Relaxed structures: Li2H2OS

In Li2H2OS, every S atom was replaced by Se or Te. Each began in the structure of Li2H2OS, and the atoms and the lattice relaxed within its symmetry.

Li2H2OS (Pm), unstable to distortion according to a learned potential, relaxed in PBE+D3(BJ) (VASP):
{"group": "Pm", "cell": {"a": 3.428, "b": 3.596, "c": 5.118, "beta": 96.36}, "sites": [["H", "1a", 0.1216, 0, 0.3926], ["H", "1b", 0.0593, 0.5, 0.6554], ["Li", "1a", 0.5354, 0, 0.7677], ["Li", "1b", 0.2362, 0.5, 0.1342], ["O", "1b", 0.2978, 0.5, 0.7784], ["S", "1a", 0.7497, 0, 0.2717]]}

Li2H2OTe (Pm), unstable to distortion according to a learned potential, relaxed in PBE+D3(BJ) (VASP):
{"group": "Pm", "cell": {"a": 4.014, "b": 4.064, "c": 4.665, "beta": 90.17}, "sites": [["H", "1a", 0.7301, 0, 0.3453], ["H", "1b", 0.658, 0.5, 0.6352], ["Li", "1a", 0.6468, 0, 0.8885], ["Li", "1b", 0.1567, 0.5, 0.9191], ["O", "1b", 0.6556, 0.5, 0.845], ["Te", "1a", 0.1528, 0, 0.3669]]}

Li2H2OSe (Pm), held on the lattice of Li2H2OS, relaxed in PBE+D3(BJ) (VASP):
{"group": "Pm", "cell": {"a": 3.43, "b": 3.596, "c": 5.116, "beta": 96.36}, "sites": [["H", "1a", 0.1715, 0, 0.3932], ["H", "1b", 0.0544, 0.5, 0.6529], ["Li", "1a", 0.5173, 0, 0.7689], ["Li", "1b", 0.2173, 0.5, 0.1256], ["O", "1b", 0.2901, 0.5, 0.7785], ["Se", "1a", 0.7494, 0, 0.2809]]}
